ZrNbCSn (P-3m1)

This crystal was derived from ZrNbCGe (P-3m1) by replacing Ge by Sn.

How was it computed?
The DFT code relaxed the cell in r2SCAN, with the DFT code's soft PAW datasets, plane waves to 500 eV, Gaussian smearing of 0.1 eV. A copy was also relaxed with the hybrid HSE06.

Computing times, on virtual CPUs of a shared AMD EPYC server
Method | k-points | One run
r2SCAN | 13×13×3 | 62 s on 1 CPU
r2SCAN+D3(BJ)-ATM | 13×13×3 | 35 s on 1 CPU
HSE06 | 11×11×3 | 44 s on 6 CPUs
PBEsol+DMFT (w2dynamics) | 12×12×2 | not given
One run is the wall time to compute the 8-atom cell from scratch, at fixed geometry with those k-points, plus any analysis of its bands, orbitals and charges, which differs between methods. DMFT's k-points and times are for primitive cells, which can have fewer atoms, and one run covers its bands and all the iterations of its loop.

The formation energy's elemental references include diamond-cubic C. The resistivity is only the part that phonons cause in a perfect, ordered crystal, by the Boltzmann equation with harmonic phonons and no thermal expansion. In tests, half of 74 compounds measured 1.1 to 2 times r2SCAN's value, or 1.2 to 2.1 times PBEsol's, in part from their defects. A quarter measured more, carbides often several times as much, and a few about a third less than was computed. The mean over directions is the inverse of the mean conductivity, and is near a polycrystal's value. HSE06 tends to make a metal's bands too wide and its moments too large, so a GGA is often nearer to measurement.

Where are the atoms?
data_ZrNbCSn
_symmetry_space_group_name_H-M 'P-3m1'
_symmetry_Int_Tables_number 164
_cell_length_a 3.332
_cell_length_b 3.332
_cell_length_c 14.122
_cell_angle_alpha 90
_cell_angle_beta 90
_cell_angle_gamma 120
loop_
_atom_site_label
_atom_site_fract_x
_atom_site_fract_y
_atom_site_fract_z
C1 0 0 0
C2 0 0 0.5
Sn1 0.6667 0.3333 0.2605
Zr1 0.3333 0.6667 0.0895
Nb1 0.3333 0.6667 0.422

What does the calculation predict?
Property | r2SCAN | HSE06
Formation energy (eV/atom) | −0.714 | −0.742
Volume per atom (Å³) | 16.97 | 16.70
Resistivity from phonons at 300 K (mean over directions), in μΩ cm | 24.0 | n/a

It has no band gap in r2SCAN, and the states at the Fermi level are mainly Nb d and Zr d. It has none in HSE06 either. Dynamical mean-field theory (PBEsol+DMFT in w2dynamics; U = 3 eV and J = 0.48 eV on Nb d) describes the paramagnet at 600 K. Such results depend on U and J. The paramagnet is a Fermi liquid. It has a mass enhancement of 1.0 and no large unscreened d moment.

What is known of its stability?
At 0 K, r2SCAN finds no imaginary vibration in a supercell of 400 atoms.